IrCo7 (Fmmm)

This crystal was modelled from RhCo7 (Fmmm; itself made from Co by substitution) by replacing Rh by Ir.

Structure relaxed by PBEsol in the program GPAW. Also run on that structure: r2SCAN (VASP). Relaxed separately: the machine-learned potential PET-OMat-S.

Computing times, on virtual CPUs of a shared AMD EPYC server
Method | k-points | One run
PBEsol (GPAW) | 10×10×10 | 9.6 min on 8 CPUs
r2SCAN (VASP) | 10×10×10 | not given
PET-OMat-S | n/a | under 1 s on 1 CPU
One run is the wall time to compute the 8-atom cell from scratch, at fixed geometry with those k-points, plus any analysis of its bands, orbitals and charges, which differs between methods.

The density of states is a broadened average over interpolated bands, and can be 20% or more from the value at the Fermi level itself. The spins were started parallel, and another order may lie lower.

data_IrCo7
_symmetry_space_group_name_H-M 'Fmmm'
_symmetry_Int_Tables_number 69
_cell_length_a 5.003
_cell_length_b 7.067
_cell_length_c 9.973
_cell_angle_alpha 90
_cell_angle_beta 90
_cell_angle_gamma 90
loop_
_atom_site_label
_atom_site_fract_x
_atom_site_fract_y
_atom_site_fract_z
Co1 0 0 0.2532
Co2 0.25 0.25 0.1286
Co3 0 0 0.5
Ir1 0 0 0

At 0 K, PET-OMat-S finds no imaginary vibration in a supercell of 64 atoms. In PBEsol it is unstable against its elements.

Formation energy (eV/atom): PBEsol gives 0.043, PET-OMat-S gives 0.028
Spin moment per atom (μB): PBEsol gives 1.44, r2SCAN gives 1.73
Volume per atom (Å³): PBEsol gives 11.02, PET-OMat-S gives 11.41
Bulk modulus (GPa): PET-OMat-S gives 162
Density of states at E_F (states/eV per atom): PBEsol gives 1.42, r2SCAN gives 0.77

It has no band gap in PBEsol, and the states at the Fermi level are mainly Co d.